Cd2Zn2S3Se (Pm)

The starting structure is that of CdS (P6_3mc), with 1/2 of the Cd replaced by Zn and 1/4 of the S replaced by Se in one ordered arrangement.

Method
VASP relaxed the cell in PBE, with PBE PAW potentials (S, Zn, Se, Cd), a 450 eV cutoff, Gaussian smearing of 0.02 eV. That geometry also served for the hybrid HSE06@PBE (GPAW) and r2SCAN+D3(BJ) (GPAW). A copy was also relaxed with the machine-learned potential PET-OMAD-S+D3(BJ).

Computing times, on virtual CPUs of a shared server
Method | k-points | One run
PBE (VASP) | 4×6×4 | not given
r2SCAN+D3(BJ) (GPAW) | 4×6×4 | 7.2 min on 4 CPUs
HSE06@PBE (GPAW) | 2×4×2 | 2 min on 2 CPUs
PET-OMAD-S+D3(BJ) | n/a | under 1 s on 1 CPU
One run is the wall time to compute the 8-atom cell from scratch, at fixed geometry with those k-points, plus any analysis of its bands, orbitals and charges, which differs between methods.

The formation energy's elemental references include the S8 molecule.

Structure
The crystal is monoclinic (Pm). Its primitive cell in extended XYZ format, in Å:
8
Lattice="6.729 0 0.0015 0 4.0503 0 0.0016 0 7.0165" pbc="T T T"
S 0.729 0 5.868
S 0.722 2.025 2.319
S 4.344 0 1.183
Zn 0.09 2.025 4.675
Zn 6.703 0 1.175
Se 4.351 2.025 4.664
Cd 3.279 0 5.914
Cd 3.286 2.025 2.274

Properties
Band gap (eV): PBE gives 0.87, HSE06@PBE gives 1.76, r2SCAN+D3(BJ) gives 1.34
Formation energy (eV/atom): PBE gives −0.657, PET-OMAD-S+D3(BJ) gives −0.668
Volume per atom (Å³): PBE gives 23.90, PET-OMAD-S+D3(BJ) gives 21.97
Bulk modulus (GPa): PBE gives 56, PET-OMAD-S+D3(BJ) gives 67
Harmonic-mean electron mass (m_e): PBE gives 0.122
Harmonic-mean hole mass (m_e): PBE gives 0.34
Shear modulus (GPa): PBE gives 21, PET-OMAD-S+D3(BJ) gives 22

In PBE the gap is direct; the valence edge is mainly Se p and S p; the conduction edge is mainly Zn s and S s.

Stability
At 0 K, PBE finds no imaginary vibration at the zone centre.